Relaxed structures: MgCdZn2O4

The amount of Cu in MgCdZn2O4 was varied, by putting it in place of one Zn atom (site 1 of 2) in cells of 32 and 16 atoms. In each cell the atoms and the lattice relaxed.

Cu substituting for Zn (site 1 of 2) in MgCdZn2O4 (Pm), 12.5% Cu, spin-polarized, relaxed in PBE (VASP):
32
Lattice="-5.368 0 5.8293 5.4695 0 5.9239 -5.4188 6.7304 -0.0473" pbc="T T T"
O -3.411 5.058 0.963
O -0.749 0 1.831
Zn -2.725 3.355 1.909
Cd -5.362 3.363 3.823
O -3.098 0 3.934
Cd 0.052 0 3.898
O 2.279 0 3.945
O -3.13 3.368 3.902
Cd 0.057 3.367 3.871
Mg -2.66 1.696 4.924
Mg -8.079 5.035 4.877
Mg -2.654 5.053 4.907
O -0.703 1.693 5.046
Mg 2.765 1.677 4.954
O -6.122 5.037 4.999
O -0.689 5.065 5.033
Zn -5.378 1.691 6.805
O -3.36 1.673 6.84
Zn 0.078 1.685 6.849
Zn -5.341 5.046 6.802
O -3.335 5.019 6.805
O 2.083 1.711 6.853
Zn 0.041 5.04 6.853
O -6.075 3.37 7.639
O -0.648 0 7.677
O -0.656 3.361 7.686
Zn -2.662 0 7.789
Zn -2.674 3.375 7.785
Cu 2.789 0 7.879
Cd 0.141 0 9.723
O -3.079 3.362 9.778
O -0.638 1.665 10.91

Cu substituting for Zn (site 1 of 2) in MgCdZn2O4 (Pm), 25% Cu, spin-polarized, relaxed in PBE (VASP):
16
Lattice="-5.4149 3.3546 -0.0665 5.4149 3.3546 0.0665 -0.0713 3.3546 -5.8871" pbc="T T T"
O -3.472 5.042 -4.95
Zn -0.066 5.03 -4.917
O 1.943 5.021 -4.884
Zn -0.066 8.389 -4.917
O -0.797 3.355 -4.061
O -0.776 6.709 -4.082
Zn -2.791 6.709 -3.981
Cu 2.643 6.709 -3.89
O -3.143 3.355 -1.96
Cd -0.017 3.355 -1.997
Cd 0.047 6.709 -2.043
O 2.214 3.355 -1.924
Mg -2.703 5.048 -0.969
Mg 2.712 5.016 -0.903
O -0.743 1.652 -0.842
O -0.743 5.057 -0.842
